Relaxed structures: Hf2TiNbN4

Biaxial strain was applied to Hf2TiNbN4 in the (0001) plane. Positive strain is tensile. The atoms and the rest of the lattice relaxed, so that the only stress is the imposed one.

Hf2TiNbN4 (R3m), relaxed in r2SCAN (VASP):
{"group": "R3m", "cell": {"a": 3.134, "c": 30.782}, "sites": [["Hf", "3a", 0, 0, 0.5024], ["Hf", "3a", 0, 0, 0.7492], ["N", "3a", 0, 0, 0.1256], ["N", "3a", 0, 0, 0.3754], ["N", "3a", 0, 0, 0.621], ["N", "3a", 0, 0, 0.8776], ["Nb", "3a", 0, 0, 0.9975], ["Ti", "3a", 0, 0, 0.2514]]}

Hf2TiNbN4 (R3m), -2% biaxial strain in the (0001) plane, relaxed in PBEsol (VASP):
{"group": "R3m", "cell": {"a": 3.046, "c": 31.041}, "sites": [["Hf", "3a", 0, 0, 0.5024], ["Hf", "3a", 0, 0, 0.7491], ["N", "3a", 0, 0, 0.1256], ["N", "3a", 0, 0, 0.3735], ["N", "3a", 0, 0, 0.6219], ["N", "3a", 0, 0, 0.8787], ["Nb", "3a", 0, 0, 0.9974], ["Ti", "3a", 0, 0, 0.2513]]}

Hf2TiNbN4 (R3m), -1% biaxial strain in the (0001) plane, relaxed in PBEsol (VASP):
{"group": "R3m", "cell": {"a": 3.077, "c": 30.762}, "sites": [["Hf", "3a", 0, 0, 0.251], ["Hf", "3a", 0, 0, 0.4975], ["N", "3a", 0, 0, 0.1215], ["N", "3a", 0, 0, 0.378], ["N", "3a", 0, 0, 0.6265], ["N", "3a", 0, 0, 0.8744], ["Nb", "3a", 0, 0, 0.0026], ["Ti", "3a", 0, 0, 0.7486]]}

Hf2TiNbN4 (R3m), +1% biaxial strain in the (0001) plane, relaxed in PBEsol (VASP):
{"group": "R3m", "cell": {"a": 3.139, "c": 30.199}, "sites": [["Hf", "3a", 0, 0, 0.2513], ["Hf", "3a", 0, 0, 0.4974], ["N", "3a", 0, 0, 0.1218], ["N", "3a", 0, 0, 0.3777], ["N", "3a", 0, 0, 0.6266], ["N", "3a", 0, 0, 0.8745], ["Nb", "3a", 0, 0, 0.0026], ["Ti", "3a", 0, 0, 0.7482]]}

Hf2TiNbN4 (R3m), +2% biaxial strain in the (0001) plane, relaxed in PBEsol (VASP):
{"group": "R3m", "cell": {"a": 3.17, "c": 29.896}, "sites": [["Hf", "3a", 0, 0, 0.2515], ["Hf", "3a", 0, 0, 0.4973], ["N", "3a", 0, 0, 0.1219], ["N", "3a", 0, 0, 0.3775], ["N", "3a", 0, 0, 0.6267], ["N", "3a", 0, 0, 0.8745], ["Nb", "3a", 0, 0, 0.0028], ["Ti", "3a", 0, 0, 0.7478]]}

Hf2TiNbN4 (R3m), +2% biaxial strain in the (0001) plane, relaxed in r2SCAN (VASP):
{"group": "R3m", "cell": {"a": 3.196, "c": 30.203}, "sites": [["Hf", "3a", 0, 0, 0.5025], ["Hf", "3a", 0, 0, 0.7488], ["N", "3a", 0, 0, 0.1256], ["N", "3a", 0, 0, 0.3751], ["N", "3a", 0, 0, 0.6212], ["N", "3a", 0, 0, 0.8771], ["Nb", "3a", 0, 0, 0.997], ["Ti", "3a", 0, 0, 0.2527]]}

Hf2TiNbN4 (R3m), +2% biaxial strain in the (0001) plane, other dimensions held, relaxed in PBEsol (VASP):
{"group": "R3m", "cell": {"a": 3.17, "c": 30.486}, "sites": [["Hf", "3a", 0, 0, 0.2514], ["Hf", "3a", 0, 0, 0.4975], ["N", "3a", 0, 0, 0.1221], ["N", "3a", 0, 0, 0.3775], ["N", "3a", 0, 0, 0.6264], ["N", "3a", 0, 0, 0.8745], ["Nb", "3a", 0, 0, 0.0026], ["Ti", "3a", 0, 0, 0.748]]}
